Relaxed structures: Mg2ZnO3

Films of Mg2ZnO3 with (10-10) faces were cut to different thicknesses. Each has the bulk's composition, and bare surfaces. Indices refer to the conventional cell of the ordered crystal (P-3m1). On the cubic axes of the simpler crystal in which Mg and Zn aren't told apart, (10-10) is of the type {211}. The in-plane lattice was held at the bulk's, and all atoms relaxed.

The (10-10) surface of Mg2ZnO3 (P-3m1), 5.2 Å film, relaxed in PBEsol (GPAW):
12
Lattice="2.9987 0 0 0 7.3105 0 0 0 17.3283" pbc="T T F"
O 0 0.148 6.452
O 1.499 3.594 6.798
Mg 0 4.839 6.926
Mg 0 2.129 7.229
Zn 1.499 7.081 7.547
O 1.499 1.524 8.651
O 0 5.787 8.677
Zn 0 0.229 9.781
Mg 1.499 5.181 10.1
Mg 1.499 2.472 10.403
O 0 3.717 10.53
O 1.499 7.163 10.876
